Relaxed structures: ZnO

Hydrostatic pressure was applied to ZnO. The atoms and the lattice relaxed at each pressure.

ZnO (F-43m), at 5 GPa, relaxed in PBEsol (Quantum ESPRESSO):
{"group": "F-43m", "cell": {"a": 4.503}, "sites": [["O", "4d", 0.25, 0.25, 0.75], ["Zn", "4a", 0, 0, 0]]}

ZnO (F-43m), at 5 GPa, relaxed in RPBE (VASP):
{"group": "F-43m", "cell": {"a": 4.622}, "sites": [["O", "4d", 0.25, 0.25, 0.75], ["Zn", "4a", 0, 0, 0]]}

ZnO (F-43m), at 10 GPa, relaxed in PBEsol (Quantum ESPRESSO):
{"group": "F-43m", "cell": {"a": 4.461}, "sites": [["O", "4d", 0.25, 0.25, 0.75], ["Zn", "4a", 0, 0, 0]]}

ZnO (F-43m), at 10 GPa, relaxed in RPBE (VASP):
{"group": "F-43m", "cell": {"a": 4.57}, "sites": [["O", "4d", 0.25, 0.25, 0.75], ["Zn", "4a", 0, 0, 0]]}

ZnO (F-43m), at 15 GPa, relaxed in PBEsol (Quantum ESPRESSO):
{"group": "F-43m", "cell": {"a": 4.424}, "sites": [["O", "4d", 0.25, 0.25, 0.75], ["Zn", "4a", 0, 0, 0]]}

ZnO (F-43m), at 15 GPa, relaxed in RPBE (VASP):
{"group": "F-43m", "cell": {"a": 4.525}, "sites": [["O", "4d", 0.25, 0.25, 0.75], ["Zn", "4a", 0, 0, 0]]}
